Relaxed structures: Mn2Pt2SnSb

The amount of Cr in Mn2Pt2SnSb was varied, by putting it in place of one Mn atom (site 1 of 2) in cells of 24 and 12 atoms. In each cell the atoms and the lattice relaxed.

Cr substituting for Mn (site 1 of 2) in Mn2Pt2SnSb (R3m), 12.5% Cr, spin-polarized, relaxed in PBEsol (VASP):
{"group": "R3m", "cell": {"a": 8.651, "c": 21.207}, "sites": [["Cr", "3a", 0, 0, 0.0013], ["Mn", "3a", 0, 0, 0.4984], ["Mn", "9b", 0.1667, 0.3334, 0.8316], ["Mn", "9b", 0.1668, 0.3336, 0.3353], ["Pt", "3a", 0, 0, 0.1254], ["Pt", "3a", 0, 0, 0.6241], ["Pt", "9b", 0.0004, 0.5002, 0.1261], ["Pt", "9b", 0.0004, 0.5002, 0.6241], ["Sb", "3a", 0, 0, 0.25], ["Sb", "9b", 0.1667, 0.3334, 0.5838], ["Sn", "3a", 0, 0, 0.7498], ["Sn", "9b", 0.0001, 0.5, 0.7495]]}

Cr substituting for Mn (site 1 of 2) in Mn2Pt2SnSb (R3m), 25% Cr, spin-polarized, relaxed in PBEsol (VASP):
12
Lattice="2.1631 -3.7465 0 -2.1631 -3.7465 0 0 -2.4977 -14.1348" pbc="T T T"
Cr 0 -2.498 -14.091
Sn 0 -4.995 -12.369
Pt 0 -2.498 -11.467
Mn 0 -7.493 -10.643
Sb 0 -2.498 -8.829
Pt 0 -7.493 -7.975
Mn 0 -4.995 -7.035
Sn 0 -7.493 -5.312
Pt 0 -4.995 -4.401
Mn 0 -2.498 -3.568
Sb 0 -4.995 -1.76
Pt 0 -2.498 -0.891
